Magnetic moments of Co2NiSi2 (P-4c2)

The starting structure is that of Ru2Si3 (P-4c2), with Ru replaced by Co, and the Si on one of its sites replaced by Ni.

VASP relaxed the atoms and the lattice in PBE, with PBE PAW potentials (Si, Co, Ni_pv), a 520 eV cutoff, Gaussian smearing of 0.1 eV and 5×5×3 k-points along the computed cell's own vectors. The spins are collinear and spin–orbit coupling is left out, so no moment has an orbital part. An atom's moment is the part within a sphere round it, so the atoms' moments needn't add up to the cell's. In a test, a search of spin orders like the one below ended with antiparallel spins for three in four known antiferromagnets, and with parallel ones for seven in eight ferromagnets.

Computing times, on virtual CPUs of a shared Intel Xeon server
Method | k-points | Work | Runs | Total CPU time
PBE (VASP) | 5×5×3 | 1 cell of 20 atoms, relaxed | 3 | 51 min
A total includes any relaxation, mostly from another method's geometry, and further runs for band edges, spin states, other properties or references, whose cells and meshes can differ.

A machine-learned potential finds that the relaxed structure, once disturbed, distorts and gains about 237 meV per atom or more. The PBE formation energy is against the pure elements, each relaxed by the same method, and has no fitted corrections. In a test on known compounds, such values lay typically 0.05 eV per atom from measured enthalpies, and over 0.18 in one case of ten. It doesn't show whether the crystal is stable against other compounds.

Property | Method and value
Net spin moment of the 20-atom cell | PBE gives 3.01 μB
Formation energy | PBE gives −0.130 eV/atom
Volume | PBE gives 12.05 Å³ per atom

In PBE the state given has parallel spins, and no gap or one of under 0.1 eV. Its spins started with sizes of 2.5 μB on Co and 1.5 μB on Ni. The crystal was first relaxed from a start with parallel spins, and one other pattern of signs was then tried at that geometry. The first state is the one given. The other had no atom with a moment of 0.1 μB or more, with a net moment of 0.00 μB for this cell, and lay 5 meV per atom of Co above it. So small a difference leaves the true order open. The relaxation kept the symmetry of the atoms and their starting spins. Any distortions of under 0.02 Å were then averaged out.

The crystal is tetragonal (P-4c2). Its 20-atom cell in POSCAR format:
Co2NiSi2
1.0
5.2167 0 0
0 5.2167 0
0 0 8.8591
Si Co Ni
8 8 4
Direct
0.1926 0.6557 0.6072
0.8074 0.3443 0.6072
0.6557 0.8074 0.3928
0.3443 0.1926 0.3928
0.1926 0.3443 0.1072
0.3443 0.8074 0.8928
0.6557 0.1926 0.8928
0.8074 0.6557 0.1072
0 0 0.5
0 0 0
0.5 0.5 0.75
0.5 0.5 0.25
0 0.5 0.8947
0.5 0 0.1053
0.5 0 0.6053
0 0.5 0.3947
0.8382 0.8382 0.75
0.8382 0.1618 0.25
0.1618 0.8382 0.25
0.1618 0.1618 0.75

Spin moments in μB, in the same order of atoms:
PBE: −0.01 −0.01 −0.01 −0.01 −0.01 −0.01 −0.01 −0.01 0.45 0.45 0.05 0.05 0.32 0.32 0.32 0.32 0.22 0.22 0.22 0.22